Relaxed structures: TiMo2NbTe8

In TiMo2NbTe8, every Nb atom was replaced by V or Ta. Each began in the structure of TiMo2NbTe8, and the atoms and the lattice relaxed within its symmetry.

TiMo2VTe8 (Pmm2), spin-polarized, relaxed in r2SCAN+rVV10 (VASP):
{"group": "Pmm2", "cell": {"a": 3.596, "b": 13.766, "c": 6.324}, "sites": [["Mo", "1b", 0, 0.5, 0.3314], ["Mo", "1c", 0.5, 0, 0.1679], ["Te", "2g", 0, 0.1278, 0.333], ["Te", "2g", 0, 0.3705, 0.6668], ["Te", "2h", 0.5, 0.1255, 0.8292], ["Te", "2h", 0.5, 0.3708, 0.1722], ["Ti", "1d", 0.5, 0.5, 0.8351], ["V", "1a", 0, 0, 0.663]]}

TiMo2VTe8 (Pmm2), spin-polarized, relaxed in rev-vdW-DF2 (VASP):
{"group": "Pmm2", "cell": {"a": 3.575, "b": 13.617, "c": 6.262}, "sites": [["Mo", "1b", 0, 0.5, 0.3318], ["Mo", "1c", 0.5, 0, 0.169], ["Te", "2g", 0, 0.1305, 0.3358], ["Te", "2g", 0, 0.3671, 0.6673], ["Te", "2h", 0.5, 0.127, 0.8281], ["Te", "2h", 0.5, 0.3679, 0.1707], ["Ti", "1d", 0.5, 0.5, 0.8346], ["V", "1a", 0, 0, 0.6608]]}

TiMo2TaTe8 (Pmm2), relaxed in r2SCAN+rVV10 (VASP):
{"group": "Pmm2", "cell": {"a": 3.625, "b": 13.824, "c": 6.332}, "sites": [["Mo", "1b", 0, 0.5, 0.3297], ["Mo", "1c", 0.5, 0, 0.1551], ["Ta", "1a", 0, 0, 0.6766], ["Te", "2g", 0, 0.1261, 0.3299], ["Te", "2g", 0, 0.3715, 0.6652], ["Te", "2h", 0.5, 0.1332, 0.8354], ["Te", "2h", 0.5, 0.3717, 0.1721], ["Ti", "1d", 0.5, 0.5, 0.8334]]}

TiMo2TaTe8 (Pmm2), relaxed in rev-vdW-DF2 (VASP):
{"group": "Pmm2", "cell": {"a": 3.604, "b": 13.714, "c": 6.289}, "sites": [["Mo", "1b", 0, 0.5, 0.3306], ["Mo", "1c", 0.5, 0, 0.155], ["Ta", "1a", 0, 0, 0.676], ["Te", "2g", 0, 0.1288, 0.3296], ["Te", "2g", 0, 0.3688, 0.6661], ["Te", "2h", 0.5, 0.136, 0.8352], ["Te", "2h", 0.5, 0.3693, 0.1713], ["Ti", "1d", 0.5, 0.5, 0.834]]}
